Relaxed structures: HfTi2Te6

Sheets with different numbers of (0001) layers were taken from layered HfTi2Te6, stacked as in the bulk. Each sheet stands free in vacuum, and its atoms and in-plane lattice relaxed.

HfTi2Te6 (P-31m), relaxed in rVV10:
{"group": "P-31m", "cell": {"a": 6.753, "c": 6.646}, "sites": [["Hf", "1a", 0, 0, 0], ["Te", "6k", 0, 0.3419, 0.261], ["Ti", "2c", "1/3", "2/3", 0]]}

A sheet of HfTi2Te6 (P-31m), 1 layer, relaxed in r2SCAN+D3(BJ):
9
Lattice="6.6675 0 0 -3.3337 5.7742 0 0 0 16.4697" pbc="T T F"
Te 2.283 0 6.517
Te -1.141 1.977 6.517
Te 2.192 3.797 6.517
Hf 0 0 8.235
Ti 3.334 1.925 8.235
Ti 0 3.849 8.235
Te 4.385 0 9.952
Te 1.141 1.977 9.952
Te -2.192 3.797 9.952

A sheet of HfTi2Te6 (P-31m), 1 layer, relaxed in rVV10:
9
Lattice="6.7101 0 0 -3.355 5.8111 0 0 0 16.4697" pbc="T T F"
Te 2.298 0 6.48
Te -1.149 1.99 6.48
Te 2.206 3.821 6.48
Hf 0 0 8.235
Ti 3.355 1.937 8.235
Ti 0 3.874 8.235
Te 4.412 0 9.989
Te 1.149 1.99 9.989
Te -2.206 3.821 9.989

A sheet of HfTi2Te6 (P-31m), 2 layers, relaxed in r2SCAN+D3(BJ):
18
Lattice="6.663 0 0 -3.3315 5.7703 0 0 0 23.1089" pbc="T T F"
Te 2.289 0 6.497
Te -1.144 1.982 6.497
Te 2.187 3.788 6.497
Hf 0 0 8.197
Ti 3.332 1.923 8.231
Ti 0 3.847 8.231
Te 4.392 0 9.927
Te 1.136 1.967 9.927
Te -2.196 3.803 9.927
Te 2.271 0 13.181
Te -1.136 1.967 13.181
Te 2.196 3.803 13.181
Hf 0 0 14.912
Ti 3.332 1.923 14.878
Ti 0 3.847 14.878
Te 4.374 0 16.612
Te 1.144 1.982 16.612
Te -2.187 3.788 16.612

A sheet of HfTi2Te6 (P-31m), 2 layers, relaxed in rVV10:
18
Lattice="6.7215 0 0 -3.3608 5.821 0 0 0 23.1089" pbc="T T F"
Te 2.313 0 6.443
Te -1.156 2.003 6.443
Te 2.204 3.818 6.443
Hf 0 0 8.171
Ti 3.361 1.94 8.216
Ti 0 3.881 8.216
Te 4.432 0 9.942
Te 1.145 1.982 9.942
Te -2.216 3.839 9.942
Te 2.289 0 13.167
Te -1.145 1.982 13.167
Te 2.216 3.839 13.167
Hf 0 0 14.938
Ti 3.361 1.94 14.893
Ti 0 3.881 14.893
Te 4.409 0 16.666
Te 1.156 2.003 16.666
Te -2.204 3.818 16.666

A sheet of HfTi2Te6 (P-31m), 4 layers, relaxed in r2SCAN+D3(BJ):
36
Lattice="6.6616 0 0 -3.3308 5.7691 0 0 0 36.3874" pbc="T T F"
Te 2.289 0 6.457
Te -1.145 1.983 6.457
Te 2.186 3.786 6.457
Hf 0 0 8.157
Ti 3.331 1.923 8.194
Ti 0 3.846 8.194
Te 4.392 0 9.888
Te 1.135 1.966 9.888
Te -2.196 3.803 9.888
Te 2.279 0 13.145
Te -1.139 1.973 13.145
Te 2.192 3.796 13.145
Hf 0 0 14.856
Ti 3.331 1.923 14.858
Ti 0 3.846 14.858
Te 4.384 0 16.568
Te 1.139 1.972 16.568
Te -2.192 3.797 16.568
Te 2.277 0 19.819
Te -1.139 1.972 19.819
Te 2.192 3.797 19.819
Hf 0 0 21.532
Ti 3.331 1.923 21.529
Ti 0 3.846 21.529
Te 4.383 0 23.243
Te 1.139 1.973 23.243
Te -2.192 3.796 23.243
Te 2.27 0 26.499
Te -1.135 1.966 26.499
Te 2.196 3.803 26.499
Hf 0 0 28.23
Ti 3.331 1.923 28.194
Ti 0 3.846 28.194
Te 4.372 0 29.931
Te 1.145 1.983 29.931
Te -2.186 3.786 29.931

A sheet of HfTi2Te6 (P-31m), 4 layers, relaxed in rVV10:
36
Lattice="6.7312 0 0 -3.3656 5.8294 0 0 0 36.3874" pbc="T T F"
Te 2.317 0 6.399
Te -1.159 2.007 6.399
Te 2.207 3.822 6.399
Hf 0 0 8.12
Ti 3.366 1.943 8.173
Ti 0 3.886 8.173
Te 4.44 0 9.893
Te 1.146 1.984 9.893
Te -2.22 3.845 9.893
Te 2.302 0 13.105
Te -1.151 1.994 13.105
Te 2.214 3.835 13.105
Hf 0 0 14.848
Ti 3.366 1.943 14.851
Ti 0 3.886 14.851
Te 4.43 0 16.592
Te 1.151 1.993 16.592
Te -2.215 3.837 16.592
Te 2.301 0 19.795
Te -1.151 1.993 19.795
Te 2.215 3.837 19.795
Hf 0 0 21.54
Ti 3.366 1.943 21.537
Ti 0 3.886 21.537
Te 4.429 0 23.282
Te 1.151 1.994 23.282
Te -2.214 3.835 23.282
Te 2.291 0 26.494
Te -1.146 1.984 26.494
Te 2.22 3.845 26.494
Ti 3.366 1.943 28.215
Ti 0 3.886 28.215
Hf 0 0 28.267
Te 4.414 0 29.988
Te 1.159 2.007 29.988
Te -2.207 3.822 29.988
